Relaxed structures: Ba2GeSe4

In Ba2GeSe4, every Ba atom was replaced by Ca or Pb. Each began in the structure of Ba2GeSe4, and the atoms and the lattice relaxed within its symmetry.

Ba2GeSe4 (P21/m), relaxed in HSE06 (VASP):
{"group": "P2_1/m", "cell": {"a": 7.143, "b": 7.127, "c": 9.172, "beta": 108.52}, "sites": [["Ba", "2e", 0.2194, 0.25, 0.0489], ["Ba", "2e", 0.2744, 0.25, 0.5706], ["Ge", "2e", 0.2136, 0.75, 0.7932], ["Se", "2e", 0.3751, 0.75, 0.0601], ["Se", "2e", 0.4135, 0.75, 0.6324], ["Se", "4f", 0.0016, 0.5068, 0.2678]]}

Ba2GeSe4 (P21/m), relaxed in PBEsol (VASP):
{"group": "P2_1/m", "cell": {"a": 6.96, "b": 7.023, "c": 9.082, "beta": 109.07}, "sites": [["Ba", "2e", 0.2162, 0.25, 0.048], ["Ba", "2e", 0.2798, 0.25, 0.5748], ["Ge", "2e", 0.2076, 0.75, 0.7901], ["Se", "2e", 0.3716, 0.75, 0.0633], ["Se", "2e", 0.4125, 0.75, 0.628], ["Se", "4f", 0.0135, 0.5121, 0.2725]]}

Ca2GeSe4 (P21/m), unstable to distortion according to a learned potential, relaxed in PBEsol (VASP):
{"group": "P2_1/m", "cell": {"a": 6.777, "b": 6.897, "c": 7.909, "beta": 107.09}, "sites": [["Ca", "2e", 0.2273, 0.25, 0.5547], ["Ca", "2e", 0.2356, 0.25, 0.0613], ["Ge", "2e", 0.2395, 0.75, 0.8105], ["Se", "2e", 0.4232, 0.75, 0.602], ["Se", "2e", 0.4293, 0.75, 0.1098], ["Se", "4f", 0.0007, 0.5077, 0.2504]]}

Ca2GeSe4 (P21/m), unstable to distortion according to a learned potential, relaxed in r2SCAN (VASP):
{"group": "P2_1/m", "cell": {"a": 6.854, "b": 7.027, "c": 8.015, "beta": 107.14}, "sites": [["Ca", "2e", 0.2301, 0.25, 0.0588], ["Ca", "2e", 0.2316, 0.25, 0.5565], ["Ge", "2e", 0.2423, 0.75, 0.8097], ["Se", "2e", 0.4294, 0.75, 0.6093], ["Se", "2e", 0.4296, 0.75, 0.1037], ["Se", "4f", 0.0058, 0.0034, 0.749]]}

Pb2GeSe4 (P21/m), unstable to distortion according to a learned potential, relaxed in PBEsol (VASP):
{"group": "P2_1/m", "cell": {"a": 6.971, "b": 6.838, "c": 8.283, "beta": 107.46}, "sites": [["Ge", "2e", 0.2205, 0.75, 0.8003], ["Pb", "2e", 0.2319, 0.25, 0.5598], ["Pb", "2e", 0.2568, 0.25, 0.065], ["Se", "2e", 0.4048, 0.75, 0.0899], ["Se", "2e", 0.4163, 0.75, 0.613], ["Se", "4f", 0.0113, 0.5119, 0.2635]]}

Pb2GeSe4 (P21/m), unstable to distortion according to a learned potential, relaxed in r2SCAN (VASP):
{"group": "P2_1/m", "cell": {"a": 7.092, "b": 6.974, "c": 8.495, "beta": 107.51}, "sites": [["Ge", "2e", 0.2193, 0.75, 0.7966], ["Pb", "2e", 0.2252, 0.25, 0.5595], ["Pb", "2e", 0.2635, 0.25, 0.0646], ["Se", "2e", 0.4005, 0.75, 0.0781], ["Se", "2e", 0.4216, 0.75, 0.6233], ["Se", "4f", 0.0063, 0.5073, 0.2675]]}

Pb2GeSe4 (P21/m), held on the lattice of Ba2GeSe4, relaxed in HSE06 (VASP):
{"group": "P2_1/m", "cell": {"a": 7.145, "b": 7.126, "c": 9.172, "beta": 108.53}, "sites": [["Ge", "2e", 0.2105, 0.75, 0.7831], ["Pb", "2e", 0.2147, 0.25, 0.557], ["Pb", "2e", 0.2782, 0.25, 0.0556], ["Se", "2e", 0.3806, 0.75, 0.0491], ["Se", "2e", 0.44, 0.75, 0.649], ["Se", "4f", 0.0093, 0.5045, 0.2869]]}

Pb2GeSe4 (P21/m), held on the lattice of Ba2GeSe4, relaxed in PBEsol (VASP):
{"group": "P2_1/m", "cell": {"a": 6.961, "b": 7.022, "c": 9.082, "beta": 109.07}, "sites": [["Ge", "2e", 0.2138, 0.75, 0.7862], ["Pb", "2e", 0.2249, 0.25, 0.5643], ["Pb", "2e", 0.2591, 0.25, 0.0498], ["Se", "2e", 0.3883, 0.75, 0.0585], ["Se", "2e", 0.4438, 0.75, 0.6457], ["Se", "4f", 0.0156, 0.5089, 0.2844]]}

Pb2GeSe4 (P21/m), held on the lattice of Ba2GeSe4, relaxed in r2SCAN (VASP):
{"group": "P2_1/m", "cell": {"a": 7.102, "b": 7.148, "c": 9.194, "beta": 108.81}, "sites": [["Ge", "2e", 0.21, 0.75, 0.7835], ["Pb", "2e", 0.2184, 0.25, 0.561], ["Pb", "2e", 0.2723, 0.25, 0.0549], ["Se", "2e", 0.3822, 0.75, 0.0506], ["Se", "2e", 0.44, 0.75, 0.6485], ["Se", "4f", 0.0123, 0.5044, 0.287]]}
